Relaxed structures: Ba4O3

In Ba4O3, a fraction x of the Ba atoms was replaced by Sr. Every composition used one cell of 7 atoms with 4 of these sites, and the atoms and the lattice relaxed.

Ba4O3 (P-43m), relaxed in PBEsol (VASP):
{"group": "P-43m", "cell": {"a": 5.984}, "sites": [["Ba", "4e", 0.2677, 0.2677, 0.2677], ["O", "3c", 0, 0.5, 0.5]]}

Ba4O3 (P-43m), relaxed in N12 (VASP):
{"group": "P-43m", "cell": {"a": 6.014}, "sites": [["Ba", "4e", 0.2686, 0.2686, 0.2686], ["O", "3c", 0, 0.5, 0.5]]}

Ba4O3 (P-43m), relaxed in AM05 (SIESTA):
{"group": "P-43m", "cell": {"a": 5.987}, "sites": [["Ba", "4e", 0.2644, 0.2644, 0.2644], ["O", "3c", 0, 0.5, 0.5]]}

Ba3SrO3 (R3m), relaxed in PBEsol (VASP):
{"group": "R3m", "cell": {"a": 8.319, "c": 10.294}, "sites": [["Ba", "9b", 0.0206, 0.5103, 0.244], ["O", "9b", 0.0096, 0.5048, 0.9991], ["Sr", "3a", 0, 0, 0.2708]]}

Ba3SrO3 (R3m), relaxed in N12 (VASP):
{"group": "R3m", "cell": {"a": 8.347, "c": 10.346}, "sites": [["Ba", "9b", 0.0216, 0.5108, 0.2436], ["O", "9b", 0.0103, 0.5052, 0.9992], ["Sr", "3a", 0, 0, 0.2714]]}

Ba2Sr2O3 (Cmm2), relaxed in PBEsol (VASP) (doubtful: two programs disagree under PBEsol):
{"group": "Cmm2", "cell": {"a": 8.181, "b": 8.306, "c": 5.811}, "sites": [["Ba", "4d", 0.2366, 0.5, 0.7352], ["O", "2b", 0, 0.5, 0.017], ["O", "4c", 0.25, 0.25, 0.4886], ["Sr", "4e", 0, 0.269, 0.2677]]}

Ba2Sr2O3 (Cmm2), relaxed in N12 (VASP):
{"group": "Cmm2", "cell": {"a": 8.189, "b": 8.338, "c": 5.825}, "sites": [["Ba", "4d", 0.236, 0.5, 0.7343], ["O", "2b", 0, 0.5, 0.0189], ["O", "4c", 0.25, 0.25, 0.4883], ["Sr", "4e", 0, 0.2694, 0.2679]]}

Ba2Sr2O3 (Cmm2), relaxed in AM05 (SIESTA):
{"group": "Cmm2", "cell": {"a": 8.18, "b": 8.322, "c": 5.801}, "sites": [["Ba", "4d", 0.2392, 0.5, 0.7379], ["O", "2b", 0, 0.5, 0.0189], ["O", "4c", 0.25, 0.25, 0.4879], ["Sr", "4e", 0, 0.2661, 0.2648]]}

BaSr3O3 (R3m), relaxed in PBEsol (VASP):
{"group": "R3m", "cell": {"a": 8.15, "c": 9.863}, "sites": [["Ba", "3a", 0, 0, 0.2621], ["O", "9b", 0.1714, 0.3429, 0.3342], ["Sr", "9b", 0.0215, 0.5107, 0.2451]]}

BaSr3O3 (R3m), relaxed in N12 (VASP):
{"group": "R3m", "cell": {"a": 8.167, "c": 9.862}, "sites": [["Ba", "3a", 0, 0, 0.2627], ["O", "9b", 0.1717, 0.3435, 0.334], ["Sr", "9b", 0.022, 0.511, 0.2451]]}

Sr4O3 (P-43m), relaxed in PBEsol (VASP) (doubtful: two programs disagree under PBEsol):
{"group": "P-43m", "cell": {"a": 5.658}, "sites": [["O", "3c", 0, 0.5, 0.5], ["Sr", "4e", 0.2634, 0.2634, 0.2634]]}

Sr4O3 (P-43m), relaxed in N12 (VASP):
{"group": "P-43m", "cell": {"a": 5.658}, "sites": [["O", "3c", 0, 0.5, 0.5], ["Sr", "4e", 0.2638, 0.2638, 0.2638]]}

Sr4O3 (P-43m), relaxed in AM05 (SIESTA):
{"group": "P-43m", "cell": {"a": 5.654}, "sites": [["O", "3c", 0, 0.5, 0.5], ["Sr", "4e", 0.2613, 0.2613, 0.2613]]}
